Crystal record: WTaSTe3 (Pm)

This crystal was derived from WMoSeTe3 (Pm; itself made from MoTe2 by substitution) by replacing Mo by Ta, then replacing Se by S.

Method
We optimised the atoms and lattice with plane-wave PBEsol in GPAW, keeping the symmetry. For comparison we relaxed it with the machine-learned potential MACE-MPA-0 and PBE (VASP).

Computing times, on virtual CPUs of a shared server
Method | k-points | One run
PBEsol (GPAW) | 5×9×3 | 1.8 min on 8 CPUs
PBE (VASP) | 5×9×3 | not given
r2SCAN (VASP) | 5×9×3 | not given
MACE-MPA-0 | n/a | under 1 s on 1 CPU
One run is the wall time to compute the 12-atom cell from scratch, at fixed geometry with those k-points, plus any analysis of its bands, orbitals and charges, which differs between methods.

The density of states is a broadened average over interpolated bands, and can be 20% or more from the value at the Fermi level itself. The formation energy's elemental references include the S8 molecule.

Structure
The crystal is monoclinic (Pm). Its primitive cell in extended XYZ format, in Å:
12
Lattice="0 6.2102 0.1146 3.341 0 0 0 -0.2334 -13.7594" pbc="T T T"
S 0 0.452 -5.662
S 1.671 5.705 -8.023
Ta 0 4.369 -6.799
Ta 1.671 4.794 -13.56
Te 1.671 3.454 -4.756
Te 0 2.543 -8.893
Te 0 3.475 -1.446
Te 1.671 2.321 -12.202
Te 1.671 0.449 -2.131
Te 0 5.492 -11.458
W 1.671 1.744 -6.875
W 0 1.063 -0.063

Properties
Property | Method and value
Formation energy (eV/atom) | PBEsol gives −0.359, MACE-MPA-0 gives −0.382, PBE gives −0.315
Volume per atom (Å³) | PBEsol gives 23.78, MACE-MPA-0 gives 26.59, PBE gives 27.38
Bulk modulus (GPa) | MACE-MPA-0 gives 24
Density of states within 0.4 eV of E_F (states/eV per atom) | PBEsol gives 0.42, PBE gives 0.40

It has no band gap in PBEsol, and the states at the Fermi level are mainly W d, Te p and Ta d.

Stability
At 0 K, MACE-MPA-0 finds it unstable, with imaginary vibration in a supercell of 24 atoms (down to 93i cm⁻¹).